Relaxed structures: NiSe2

Biaxial strain was applied to NiSe2 in the (0001) plane. Positive strain is tensile. The atoms and the rest of the lattice relaxed, so that the only stress is the imposed one.

NiSe2 (P-3m1), relaxed in vdW-DF-cx (SIESTA):
{"group": "P-3m1", "cell": {"a": 3.577, "c": 4.936}, "sites": [["Ni", "1a", 0, 0, 0], ["Se", "2d", "1/3", "2/3", 0.2536]]}

NiSe2 (P-3m1), -2.4% biaxial strain in the (0001) plane, relaxed in r2SCAN+D3(BJ) (our DFT code):
{"group": "P-3m1", "cell": {"a": 3.456, "c": 5.127}, "sites": [["Ni", "1a", 0, 0, 0], ["Se", "2d", "1/3", "2/3", 0.2449]]}

NiSe2 (P-3m1), -2.4% biaxial strain in the (0001) plane, relaxed in rVV10 (our DFT code):
{"group": "P-3m1", "cell": {"a": 3.541, "c": 5.154}, "sites": [["Ni", "1a", 0, 0, 0], ["Se", "2d", "1/3", "2/3", 0.2483]]}

NiSe2 (P-3m1), -2.4% biaxial strain in the (0001) plane, relaxed in r2SCAN+rVV10 (our DFT code):
{"group": "P-3m1", "cell": {"a": 3.459, "c": 5.162}, "sites": [["Ni", "1a", 0, 0, 0], ["Se", "2d", "1/3", "2/3", 0.2435]]}

NiSe2 (P-3m1), -2.4% biaxial strain in the (0001) plane, relaxed in HSE06+D3(BJ) (our DFT code):
{"group": "P-3m1", "cell": {"a": 3.426, "c": 4.847}, "sites": [["Ni", "1a", 0, 0, 0], ["Se", "2d", "1/3", "2/3", 0.2561]]}

NiSe2 (P-3m1), -2.4% biaxial strain in the (0001) plane, relaxed in vdW-DF-cx (SIESTA):
{"group": "P-3m1", "cell": {"a": 3.491, "c": 5.075}, "sites": [["Ni", "1a", 0, 0, 0], ["Se", "2d", "1/3", "2/3", 0.2554]]}

NiSe2 (P-3m1), -1.2% biaxial strain in the (0001) plane, relaxed in r2SCAN+D3(BJ) (our DFT code):
{"group": "P-3m1", "cell": {"a": 3.499, "c": 5.039}, "sites": [["Ni", "1a", 0, 0, 0], ["Se", "2d", "1/3", "2/3", 0.2453]]}

NiSe2 (P-3m1), -1.2% biaxial strain in the (0001) plane, relaxed in rVV10 (our DFT code):
{"group": "P-3m1", "cell": {"a": 3.585, "c": 5.077}, "sites": [["Ni", "1a", 0, 0, 0], ["Se", "2d", "1/3", "2/3", 0.2479]]}

NiSe2 (P-3m1), -1.2% biaxial strain in the (0001) plane, relaxed in r2SCAN+rVV10 (our DFT code):
{"group": "P-3m1", "cell": {"a": 3.502, "c": 5.07}, "sites": [["Ni", "1a", 0, 0, 0], ["Se", "2d", "1/3", "2/3", 0.244]]}

NiSe2 (P-3m1), -1.2% biaxial strain in the (0001) plane, relaxed in HSE06+D3(BJ) (our DFT code):
{"group": "P-3m1", "cell": {"a": 3.468, "c": 4.776}, "sites": [["Ni", "1a", 0, 0, 0], ["Se", "2d", "1/3", "2/3", 0.256]]}

NiSe2 (P-3m1), -1.2% biaxial strain in the (0001) plane, relaxed in vdW-DF-cx (SIESTA):
{"group": "P-3m1", "cell": {"a": 3.534, "c": 5.004}, "sites": [["Ni", "1a", 0, 0, 0], ["Se", "2d", "1/3", "2/3", 0.2545]]}

NiSe2 (P-3m1), +1.2% biaxial strain in the (0001) plane, relaxed in r2SCAN+D3(BJ) (our DFT code):
{"group": "P-3m1", "cell": {"a": 3.584, "c": 4.89}, "sites": [["Ni", "1a", 0, 0, 0], ["Se", "2d", "1/3", "2/3", 0.2457]]}

NiSe2 (P-3m1), +1.2% biaxial strain in the (0001) plane, relaxed in rVV10 (our DFT code):
{"group": "P-3m1", "cell": {"a": 3.672, "c": 4.938}, "sites": [["Ni", "1a", 0, 0, 0], ["Se", "2d", "1/3", "2/3", 0.2475]]}

NiSe2 (P-3m1), +1.2% biaxial strain in the (0001) plane, relaxed in r2SCAN+rVV10 (our DFT code):
{"group": "P-3m1", "cell": {"a": 3.587, "c": 4.917}, "sites": [["Ni", "1a", 0, 0, 0], ["Se", "2d", "1/3", "2/3", 0.2447]]}

NiSe2 (P-3m1), +1.2% biaxial strain in the (0001) plane, relaxed in HSE06+D3(BJ) (our DFT code):
{"group": "P-3m1", "cell": {"a": 3.552, "c": 4.645}, "sites": [["Ni", "1a", 0, 0, 0], ["Se", "2d", "1/3", "2/3", 0.2556]]}

NiSe2 (P-3m1), +1.2% biaxial strain in the (0001) plane, relaxed in vdW-DF-cx (SIESTA):
{"group": "P-3m1", "cell": {"a": 3.619, "c": 4.871}, "sites": [["Ni", "1a", 0, 0, 0], ["Se", "2d", "1/3", "2/3", 0.2528]]}

NiSe2 (P-3m1), +2.4% biaxial strain in the (0001) plane, relaxed in r2SCAN+D3(BJ) (our DFT code):
{"group": "P-3m1", "cell": {"a": 3.626, "c": 4.818}, "sites": [["Ni", "1a", 0, 0, 0], ["Se", "2d", "1/3", "2/3", 0.246]]}

NiSe2 (P-3m1), +2.4% biaxial strain in the (0001) plane, relaxed in rVV10 (our DFT code):
{"group": "P-3m1", "cell": {"a": 3.715, "c": 4.871}, "sites": [["Ni", "1a", 0, 0, 0], ["Se", "2d", "1/3", "2/3", 0.2473]]}

NiSe2 (P-3m1), +2.4% biaxial strain in the (0001) plane, relaxed in r2SCAN+rVV10 (our DFT code):
{"group": "P-3m1", "cell": {"a": 3.629, "c": 4.842}, "sites": [["Ni", "1a", 0, 0, 0], ["Se", "2d", "1/3", "2/3", 0.2451]]}

NiSe2 (P-3m1), +2.4% biaxial strain in the (0001) plane, relaxed in HSE06+D3(BJ) (our DFT code):
{"group": "P-3m1", "cell": {"a": 3.595, "c": 4.585}, "sites": [["Ni", "1a", 0, 0, 0], ["Se", "2d", "1/3", "2/3", 0.2552]]}

NiSe2 (P-3m1), +2.4% biaxial strain in the (0001) plane, relaxed in vdW-DF-cx (SIESTA):
{"group": "P-3m1", "cell": {"a": 3.662, "c": 4.808}, "sites": [["Ni", "1a", 0, 0, 0], ["Se", "2d", "1/3", "2/3", 0.2523]]}

NiSe2 (P-3m1), +2.4% biaxial strain in the (0001) plane, other dimensions held, relaxed in r2SCAN+D3(BJ) (our DFT code):
{"group": "P-3m1", "cell": {"a": 3.626, "c": 4.964}, "sites": [["Ni", "1a", 0, 0, 0], ["Se", "2d", "1/3", "2/3", 0.2403]]}

NiSe2 (P-3m1), +2.4% biaxial strain in the (0001) plane, other dimensions held, relaxed in rVV10 (our DFT code):
{"group": "P-3m1", "cell": {"a": 3.715, "c": 5.007}, "sites": [["Ni", "1a", 0, 0, 0], ["Se", "2d", "1/3", "2/3", 0.2423]]}

NiSe2 (P-3m1), +2.4% biaxial strain in the (0001) plane, other dimensions held, relaxed in r2SCAN+rVV10 (our DFT code):
{"group": "P-3m1", "cell": {"a": 3.629, "c": 4.991}, "sites": [["Ni", "1a", 0, 0, 0], ["Se", "2d", "1/3", "2/3", 0.2393]]}

NiSe2 (P-3m1), +2.4% biaxial strain in the (0001) plane, other dimensions held, relaxed in HSE06+D3(BJ) (our DFT code):
{"group": "P-3m1", "cell": {"a": 3.595, "c": 4.712}, "sites": [["Ni", "1a", 0, 0, 0], ["Se", "2d", "1/3", "2/3", 0.2506]]}

NiSe2 (P-3m1), +2.4% biaxial strain in the (0001) plane, other dimensions held, relaxed in vdW-DF-cx (SIESTA):
{"group": "P-3m1", "cell": {"a": 3.662, "c": 4.936}, "sites": [["Ni", "1a", 0, 0, 0], ["Se", "2d", "1/3", "2/3", 0.2481]]}
